Relaxed structures: MgZn7O8

One point defect at a time was put into MgZn7O8: O vacancy (site 7 of 8); Zn vacancy (site 5 of 7); H interstitial. The perfect cell has 48 atoms. Its lattice was held, and the atoms relaxed.

A neutral O vacancy (site 7 of 8) in MgZn7O8 (P3m1), 48-atom cell, relaxed in PBEsol:
{"group": "P31m", "cell": {"a": 5.608, "c": 20.779}, "sites": [["Mg", "1a", 0, 0, 0.1233], ["Mg", "2b", "1/3", "2/3", 0.1175], ["O", "1a", 0, 0, 0.2183], ["O", "1a", 0, 0, 0.4695], ["O", "1a", 0, 0, 0.7215], ["O", "2b", "1/3", "2/3", 0.2144], ["O", "2b", "1/3", "2/3", 0.4698], ["O", "2b", "1/3", "2/3", 0.7238], ["O", "2b", "1/3", "2/3", 0.9728], ["O", "3c", 0, 0.6655, 0.5964], ["O", "3c", 0, 0.6658, 0.343], ["O", "3c", 0, 0.6728, 0.0908], ["O", "3c", 0, 0.6758, 0.8497], ["Zn", "1a", 0, 0, 0.3735], ["Zn", "1a", 0, 0, 0.6262], ["Zn", "1a", 0, 0, 0.8907], ["Zn", "2b", "1/3", "2/3", 0.3742], ["Zn", "2b", "1/3", "2/3", 0.6278], ["Zn", "2b", "1/3", "2/3", 0.877], ["Zn", "3c", 0, 0.6637, 0.2474], ["Zn", "3c", 0, 0.6666, 0.5006], ["Zn", "3c", 0, 0.6706, 0.754], ["Zn", "3c", 0, 0.6989, 0.996]]}

A neutral Zn vacancy (site 5 of 7) in MgZn7O8 (P3m1), 48-atom cell, spin-polarized, relaxed in PBEsol:
{"group": "P31m", "cell": {"a": 5.608, "c": 20.779}, "sites": [["Mg", "3c", 0, 0.3332, 0.1232], ["O", "1a", 0, 0, 0.0949], ["O", "1a", 0, 0, 0.3455], ["O", "1a", 0, 0, 0.6073], ["O", "1a", 0, 0, 0.8436], ["O", "2b", "1/3", "2/3", 0.0948], ["O", "2b", "1/3", "2/3", 0.3437], ["O", "2b", "1/3", "2/3", 0.5961], ["O", "2b", "1/3", "2/3", 0.8458], ["O", "3c", 0, 0.3324, 0.2186], ["O", "3c", 0, 0.3329, 0.9699], ["O", "3c", 0, 0.3377, 0.7211], ["O", "3c", 0, 0.3743, 0.4681], ["Zn", "1a", 0, 0, 0.0003], ["Zn", "1a", 0, 0, 0.2504], ["Zn", "1a", 0, 0, 0.747], ["Zn", "2b", "1/3", "2/3", 0.2496], ["Zn", "2b", "1/3", "2/3", 0.5009], ["Zn", "2b", "1/3", "2/3", 0.7506], ["Zn", "2b", "1/3", "2/3", 0], ["Zn", "3c", 0, 0.3313, 0.6243], ["Zn", "3c", 0, 0.3313, 0.8747], ["Zn", "3c", 0, 0.3328, 0.3767]]}

A neutral H interstitial in MgZn7O8 (P3m1), 48-atom cell, relaxed in PBEsol:
49
Lattice="4.8571 -2.8042 0 4.8571 2.8042 0 0 0 20.7789" pbc="T T T"
Zn 1.587 0.917 0.049
Zn 4.826 0.916 0.049
H 8.051 0.909 1.211
O 1.585 0.916 2.037
O 4.824 0.915 2.037
O 8.06 0.914 2.197
Mg 6.373 -0.059 2.693
Mg 3.204 0.058 2.689
Mg 4.891 2.746 2.689
O 3.204 -0.02 4.634
O 6.442 -0.02 4.637
O 4.823 2.785 4.634
Zn 1.585 0.914 5.303
Zn 4.823 0.916 5.303
Zn 8.061 0.915 5.301
O 1.585 0.915 7.25
O 4.823 0.915 7.25
O 8.061 0.915 7.251
Zn 3.204 -0.018 7.875
Zn 6.441 -0.02 7.874
Zn 4.824 2.784 7.875
O 3.205 -0.015 9.837
O 6.439 -0.022 9.836
O 4.828 2.783 9.837
Zn 8.062 0.915 10.426
Zn 1.586 0.916 10.451
Zn 4.824 0.915 10.451
O 1.586 0.916 12.426
O 4.824 0.916 12.426
O 8.062 0.916 12.394
Zn 3.205 -0.033 13.006
Zn 6.455 -0.012 13.006
Zn 9.67 -0.012 13.006
O 3.206 -0.047 14.991
O 6.469 -0.004 14.991
O 9.658 -0.004 14.991
Zn 1.587 0.916 15.509
Zn 4.825 0.916 15.509
Zn 8.063 0.916 15.654
O 1.587 0.917 17.497
O 4.826 0.916 17.497
O 8.064 0.917 17.715
Zn 6.353 -0.071 18.125
Zn 3.206 0.088 18.124
Zn 4.917 2.733 18.124
Zn 8.065 0.917 19.96
O 3.206 0.025 20.163
O 6.408 -0.039 20.164
O 4.863 2.764 20.163
